CaAgIn (I4/mmm)

CaAgIn was built from CaMgIn (I4/mmm; itself a constructed crystal) by replacing Mg by Ag.

We optimised the atoms and lattice with plane-wave r2SCAN in our DFT code, keeping the symmetry. For comparison we relaxed it with PBEsol (our DFT code).

Computing times, on virtual CPUs of a shared AMD EPYC server
Method | k-points | One run
r2SCAN (our DFT code) | 8×8×8 | 52 s on 1 CPU
PBEsol (our DFT code) | 8×8×8 | 26 s on 1 CPU
rMS-RPBEl (VASP) | 8×8×8 | not given
r2SCAN+SOC (our DFT code) | 8×8×8 | 57 s on 2 CPUs
HSE06 (our DFT code) | 7×7×7 | 35 s on 8 CPUs
One run is the wall time to compute the 6-atom cell from scratch, at fixed geometry with those k-points, plus any analysis of its bands, orbitals and charges, which differs between methods.

The plasma energy is the unscreened one, from the bands' slopes on the Fermi surface, which was sampled on a fine grid of its own, and not on the k-mesh. It is not the plasmon's energy, which is shifted by transitions between bands. Among metals that have been measured, Drude fits to optical data mostly come within 10% of such values for simple and noble metals. They are up to about 40% lower for transition metals and their compounds, and lower still for strongly correlated ones. The mean over directions is a root mean square, and can be far from the value in any one direction: here the values in the basal plane and along c differ by a factor of up to 3.0. The resistivity is only the part that phonons cause in a perfect, ordered crystal, by the Boltzmann equation with harmonic phonons and no thermal expansion. In tests, half of 74 compounds measured 1.1 to 2 times r2SCAN's value, or 1.2 to 2.1 times PBEsol's, in part from their defects. A quarter measured more, carbides often several times as much, and a few about a third less than was computed. The mean over directions is the inverse of the mean conductivity, and is near a polycrystal's value.

The crystal is tetragonal (I4/mmm). Its primitive cell in fractional coordinates:
a, b, c = 4.687, 4.687, 7.886 Å; α, β, γ = 107.29°, 72.71°, 90°
Ag 0.5 0 0
Ag 0 0.5 0
Ca 0.1577 0.8423 0.6845
Ca 0.8423 0.1577 0.3155
In 0.3878 0.6122 0.2243
In 0.6122 0.3878 0.7757

Property | r2SCAN | PBEsol
Formation energy (eV/atom) | −0.402 | −0.360
Volume per atom (Å³) | 26.20 | 25.35
Resistivity from phonons at 300 K (mean over directions), in μΩ cm | 16.0 | 15.7
Drude plasma energy (mean over directions), in eV | 4.49 | 4.50

It has no band gap in r2SCAN. It has none in HSE06 either.

A sample of this composition has been made, with a cell that fits Imm2 (Stein et al., 2017).

At 0 K, r2SCAN finds no imaginary vibration in a supercell of 162 atoms.